Relaxed structures: Sn3Si3C4Ge2

In Sn3Si3C4Ge2, a fraction x of the Sn atoms was replaced by Pb. Every composition used one cell of 12 atoms with 3 of these sites, and the atoms and the lattice relaxed.

Sn2PbSi3C4Ge2 (P1), unstable to distortion according to a learned potential, relaxed in PBEsol (VASP):
12
Lattice="-6.0716 -0.0384 0.0135 2.9039 -5.361 0.0414 0.9805 1.6402 6.114" pbc="T T T"
C -2.308 -3.938 0.234
Si -2.28 -3.911 2.104
Sn 0.919 -1.706 2.092
Pb -1.955 -0.027 2.128
C 0.143 0.088 2.922
Ge -0.371 -3.468 3.328
Ge -2.945 -2.072 3.327
Sn -0.025 -0.092 5.187
Si -0.189 -3.744 5.674
Si -3.142 -1.998 5.677
C 1.753 -3.513 5.991
C -3.873 -0.173 6.035

SnPb2Si3C4Ge2 (P1), relaxed in PBEsol (VASP):
12
Lattice="-5.9746 -0.14 0.0542 2.7677 -5.3305 0.0722 0.9517 1.6057 6.3288" pbc="T T T"
C -2.416 -4.11 0.33
Si -2.343 -4.037 2.144
Sn 0.918 -1.741 2.096
Pb -1.981 -0.056 2.143
C 0.151 0.071 2.925
Ge -0.499 -3.374 3.57
Ge -2.818 -2.166 3.579
Pb -0.131 -0.251 5.378
Si -0.297 -3.823 5.983
Si -3.18 -2.112 5.993
C 1.55 -3.401 6.276
C -3.7 -0.284 6.32

Pb3Si3C4Ge2 (Cm), relaxed in PBEsol (VASP):
{"group": "Cm", "cell": {"a": 6.307, "b": 10.131, "c": 6.688, "beta": 102.54}, "sites": [["C", "2a", 0.2356, 0, 0.9608], ["C", "2a", 0.3993, 0.5, 0.5373], ["C", "4b", 0.3748, 0.3004, 0.0231], ["Ge", "4b", 0.3275, 0.1252, 0.4361], ["Pb", "2a", 0.2081, 0.5, 0.1663], ["Pb", "4b", 0.2349, 0.3331, 0.6741], ["Si", "2a", 0.1716, 0, 0.684], ["Si", "4b", 0.1805, 0.1643, 0.0675]]}
